Au3Zn3SnGe (Pm)

Au3Zn3SnGe was built from Pd3Zn3SnGe (Pm; itself made from Cu3Sn by substitution) by replacing Pd by Au.

Method
We optimised the atoms and lattice with plane-wave PBEsol in GPAW, keeping the symmetry.

Computing times, on virtual CPUs of a shared server
Method | k-points | One run
PBEsol (GPAW) | 9×9×7 | 2.6 min on 8 CPUs
rSCAN (VASP) | 9×9×7 | not given
One run is the wall time to compute the 8-atom cell from scratch, at fixed geometry with those k-points, plus any analysis of its bands, orbitals and charges, which differs between methods.

The cell's proportions changed by 32% as it relaxed. The density of states is a broadened average over interpolated bands, and can be 20% or more from the value at the Fermi level itself.

Structure
Monoclinic, Pm (No. 6), with a = 5.305 Å, b = 4.288 Å, c = 6.506 Å, β = 107.3°
Zn 1b (0.707, 1/2, 0.927), 1a (0.848, 0, 0.170), 1a (0.283, 0, 0.574)
Ge 1a (0.331, 0, 0.061)
Au 1b (0.139, 1/2, 0.293), 1a (0.811, 0, 0.731), 1b (0.197, 1/2, 0.802)
Sn 1b (0.683, 1/2, 0.440)

Properties
Property | PBEsol
Formation energy (eV/atom) | −0.088
Volume per atom (Å³) | 17.66
Density of states at E_F (states/eV per atom) | 0.31

It has no band gap in PBEsol. The machine-learned potential MACE-MPA-0 has no result, as it relaxes the crystal to another structure.